Computed properties of Hf6C3N2O (C2/m)

The starting structure is a calculated one from the Alexandria database (agm004595918).

r2SCAN: meta-GGA DFT (our DFT code), gave the structure
PBEsol: plane-wave DFT (our DFT code), relaxed for itself
SevenNet-0: machine-learned potential, relaxed for itself

Computing times, on virtual CPUs of a shared AMD EPYC server
Method | k-points | One run
r2SCAN (our DFT code) | 11×6×11 | 3.1 min on 2 CPUs
r2SCAN (VASP) | 11×6×11 | not given
PBEsol (our DFT code) | 11×6×11 | 2.1 min on 2 CPUs
r2SCAN-L (VASP) | 11×6×11 | not given
MS-B86bl (VASP) | 11×6×11 | not given
r2SCAN+rVV10 (our DFT code) | 11×6×11 | 1.8 min on 4 CPUs
HSE06 (our DFT code) | 10×6×10 | 1.9 min on 16 CPUs
SevenNet-0 | n/a | under 1 s on 1 CPU
One run is the wall time to compute the 12-atom cell from scratch, at fixed geometry with those k-points, plus any analysis of its bands, orbitals and charges, which differs between methods.

The formation energy's elemental references include diamond-cubic C. The density of states is a broadened average over interpolated bands, and can be 20% or more from the value at the Fermi level itself.

Formation energy (eV/atom): r2SCAN gives −1.707, PBEsol gives −1.619, SevenNet-0 gives −1.582
Volume per atom (Å³): r2SCAN gives 12.09, PBEsol gives 11.88, SevenNet-0 gives 12.17
Bulk modulus (GPa): PBEsol gives 254, SevenNet-0 gives 224
Density of states within 0.4 eV of E_F (states/eV per atom): r2SCAN gives 0.22, PBEsol gives 0.24
Shear modulus (GPa): PBEsol gives 177, SevenNet-0 gives 107
Debye temperature from elasticity (K): PBEsol gives 524, SevenNet-0 gives 413
Highest phonon at Γ (cm⁻¹): PBEsol gives 665, SevenNet-0 gives 616

It has no band gap in r2SCAN, and the states at the Fermi level are mainly Hf d. It has none in HSE06 either.

At 0 K, PBEsol finds no imaginary vibration at the zone centre.

data_Hf6C3N2O
_symmetry_space_group_name_H-M 'C2/m'
_symmetry_Int_Tables_number 12
_cell_length_a 14.173
_cell_length_b 3.238
_cell_length_c 6.503
_cell_angle_alpha 90
_cell_angle_beta 103.49
_cell_angle_gamma 90
loop_
_atom_site_label
_atom_site_fract_x
_atom_site_fract_y
_atom_site_fract_z
C1 0 0 0
C2 0.6656 0 0.3342
N1 0.3356 0 0.171
O1 0 0 0.5
Hf1 0.167 0 0.0855
Hf2 0.172 0 0.5832
Hf3 0.5018 0 0.236